TiIrAl5 (P4/mmm)

This crystal was built from TiCoAl5 (P4/mmm) by replacing Co by Ir.

Method
Structure relaxed by r2SCAN in our DFT code. Relaxed separately: the hybrid HSE06 (our DFT code) and PBEsol (our DFT code).

Computing times, on virtual CPUs of a shared AMD EPYC server
Method | k-points | One run
r2SCAN (our DFT code) | 9×9×6 | 22 s on 1 CPU
PBEsol (our DFT code) | 9×9×6 | 17 s on 1 CPU
SCAN (VASP) | 9×9×6 | not given
OFR2 (VASP) | 9×9×6 | not given
HSE06 (our DFT code) | 7×7×5 | 40 s on 2 CPUs
PBEsol+DMFT (w2dynamics) | 10×10×6 | not given
One run is the wall time to compute the 7-atom cell from scratch, at fixed geometry with those k-points, plus any analysis of its bands, orbitals and charges, which differs between methods. DMFT's k-points and times are for primitive cells, which can have fewer atoms, and one run covers its bands and all the iterations of its loop.

The resistivity is only the part that phonons cause in a perfect, ordered crystal, by the Boltzmann equation with harmonic phonons and no thermal expansion. In tests, half of 74 compounds measured 1.1 to 2 times r2SCAN's value, or 1.2 to 2.1 times PBEsol's, in part from their defects. A quarter measured more, carbides often several times as much, and a few about a third less than was computed. Spin-orbit coupling is left out, and can matter with Ir: in tests with Ta, W, Re, Ir and Pt, leaving it out put the resistivity 4 to 36% low. The mean over directions is the inverse of the mean conductivity, and is near a polycrystal's value. HSE06 tends to make a metal's bands too wide and its moments too large, so a GGA is often nearer to measurement.

Structure
{"space_group": "P4/mmm (No. 123)", "abc_angstrom": [4.141, 4.141, 6.586], "angles": [90, 90, 90], "sites": [["Al", "1c", 0.5, 0.5, 0], ["Al", "4i", 0, 0.5, 0.2894], ["Ti", "1a", 0, 0, 0], ["Ir", "1b", 0, 0, 0.5]]}

Properties
Property | r2SCAN | HSE06 | PBEsol
Formation energy (eV/atom) | −0.609 | −0.633 | −0.532
Volume per atom (Å³) | 16.13 | 16.11 | 16.05
Resistivity from phonons at 300 K (mean over directions), in μΩ cm | 19.1 | n/a | 20.9
Bulk modulus (GPa) | n/a | 129 | 126

It has no band gap in r2SCAN. It has none in HSE06 either. Dynamical mean-field theory (PBEsol+DMFT in w2dynamics; U = 3.7 eV and J = 0.57 eV on Ti d) describes the paramagnet at 600 K. Such results depend on U and J. The paramagnet is a Fermi liquid. It has a mass enhancement of 1.1 and no large unscreened d moment.

Stability
At 0 K, r2SCAN finds no imaginary vibration in a supercell of 126 atoms.